Orthorhombic Cs2AgAuI3Cl3 from first principles

This crystal was built from Cs2Au2I3Cl3 (Fmm2; itself made from CsAuI3 by substitution) by replacing 50% of the Au by Ag in an ordered pattern, then rearranging the Ag and Au atoms into a pattern of space group Amm2.

PBE: plane-wave DFT (VASP), gave the structure
r2SCAN0: hybrid DFT (VASP), at the PBE geometry

Computing times, on virtual CPUs of a shared server
Method | k-points | One run
PBE (VASP) | 3×3×2 | 3.8 min on 4 CPUs
r2SCAN (VASP) | 3×3×2 | 8.6 min on 6 CPUs
r2SCAN0 (VASP) | 2×2×1 | 6.2 min on 6 CPUs
One run is the wall time to compute the 20-atom cell from scratch, at fixed geometry with those k-points, plus any analysis of its bands, orbitals and charges, which differs between methods.

A machine-learned potential finds that this structure, once disturbed, distorts and gains at least 7 meV per atom. Spin-orbit coupling is left out of the properties listed below, though the crystal holds I. The formation energy's elemental references include the I2 molecule.

The crystal is orthorhombic (Amm2). Its primitive cell in POSCAR format:
Cs2AgAuI3Cl3
1.0
5.5544 0 6.0327
-5.5544 0 6.0327
0 -11.6638 0
Cl I Cs Ag Au
6 6 4 2 2
Direct
0.7293 0.2707 0.5
0.2804 0.7196 0
0.0177 0.9823 0.7969
0.5081 0.4919 0.2993
0.0177 0.9823 0.2031
0.5081 0.4919 0.7007
0.2654 0.7346 0.5
0.7346 0.2654 0
0.7717 0.7898 0.5
0.2711 0.2828 0
0.2102 0.2283 0.5
0.7172 0.7289 0
0.4858 0.007 0.7438
0.993 0.5142 0.2562
0.4858 0.007 0.2562
0.993 0.5142 0.7438
0.9875 0.0125 0.5
0.019 0.981 0
0.4954 0.5046 0
0.5091 0.4909 0.5

Property | Method and value
Band gap (eV) | PBE gives 0.73, r2SCAN0 gives 1.87
Formation energy (eV/atom) | PBE gives −0.978
Volume per atom (Å³) | PBE gives 39.08

In PBE the gap is direct in this ordered cell; the valence edge is mainly Ag d and I p; the conduction edge is mainly I p and Au d. The machine-learned potential PET-OMat-S+D3(BJ) disagrees on the volume per atom, giving 35.56 Å³.

At 0 K, the machine-learned potential PET-OMat-S+D3(BJ) finds a vibration that is very soft or unstable.